Relaxed structures: KSbO3

Films of KSbO3 with (11-20) faces were cut to different thicknesses. Each has the bulk's composition, and bare surfaces. The in-plane lattice was held at the bulk's, and all atoms relaxed.

The (11-20) surface of KSbO3 (R-3), 5.4 Å film, relaxed in PBEsol (Quantum ESPRESSO):
20
Lattice="8.7156 0.0196 0 -1.9803 6.5288 0 0 0 17.9125" pbc="T T F"
O 5.916 2.253 6.309
K -0.008 1.924 6.744
O -0.79 6.191 6.862
K 5.674 4.827 7.119
O 2.577 6.029 7.121
Sb 5.146 1.342 7.731
Sb 0.746 6.012 7.892
O 0.766 3.998 8.049
O 3.249 1.42 8.269
O 6.598 0.472 8.771
O 5.486 2.822 9.142
O 0.118 1.854 9.643
O 0.622 5.805 9.863
Sb 0.641 3.791 10.021
Sb 6.938 1.952 10.181
O 7.526 3.793 10.792
K 4.429 4.996 10.794
O 2.178 3.612 11.05
K 3.376 1.35 11.168
O 6.167 1.041 11.603

The (11-20) surface of KSbO3 (R-3), 8.1 Å film, relaxed in PBEsol (Quantum ESPRESSO):
30
Lattice="8.7156 0.0196 0 -1.9803 6.5288 0 0 0 20.622" pbc="T T F"
O 6.218 2.043 6.28
O 0.188 4.789 6.288
K 0.266 2.126 6.84
K 6.304 4.588 6.921
O 3.502 0.869 7.141
Sb 5.425 1.098 7.671
Sb 1.242 5.48 7.657
O 3.261 5.617 7.837
O 7.186 0.999 8.74
O 1.218 3.762 8.772
O 0.181 6.093 9.204
O 4.895 2.101 9.284
O 6.964 3.992 9.551
K 4.327 4.73 10.231
Sb 6.671 2.133 10.313
Sb 0.065 4.416 10.309
K 2.408 1.818 10.391
O -0.228 2.556 11.071
O 1.84 4.447 11.338
O 6.554 0.456 11.418
O 5.518 2.786 11.85
O -0.451 5.549 11.882
O 3.474 0.932 12.785
Sb 5.494 1.068 12.965
Sb 1.31 5.451 12.951
O 3.233 5.679 13.481
K 0.431 1.961 13.701
K 6.47 4.423 13.782
O 6.548 1.759 14.334
O 0.517 4.506 14.342

The (11-20) surface of KSbO3 (R-3), 10.8 Å film, relaxed in PBEsol (Quantum ESPRESSO):
40
Lattice="8.7156 0.0196 0 -1.9803 6.5288 0 0 0 23.3314" pbc="T T F"
O 6.178 2.079 6.299
O 0.116 4.857 6.316
K 0.187 2.178 6.825
K 6.261 4.631 6.986
O 3.444 0.921 7.262
Sb 5.402 1.11 7.682
Sb 1.197 5.504 7.685
O 3.224 5.628 7.753
O 7.15 0.906 8.741
O 1.261 3.769 8.745
O 4.939 2.15 9.291
O 0.158 6.044 9.273
O 7.018 3.936 9.565
K 2.487 1.855 10.149
K 4.301 4.76 10.086
Sb 6.707 2.078 10.326
Sb 0.118 4.338 10.337
O -0.126 2.412 10.938
O 1.882 4.504 11.347
O 6.417 0.437 11.452
O 5.666 2.856 11.879
O -0.495 5.299 11.985
O 3.494 0.862 12.394
Sb 5.376 1.215 13.006
Sb 1.27 5.465 12.994
K 0.881 1.419 13.183
K 5.802 5.062 13.246
O 3.085 5.887 13.766
O 7.144 1.144 14.04
O 1.23 3.759 14.058
O 4.933 2.388 14.59
O 0.127 6.034 14.586
Sb 6.681 2.184 15.649
O 6.879 4.195 15.579
Sb 0.191 4.299 15.647
O -0.076 2.353 16.07
K 3.842 5.192 16.346
K 3.181 1.096 16.507
O 5.906 1.215 17.033
O 1.272 4.946 17.016
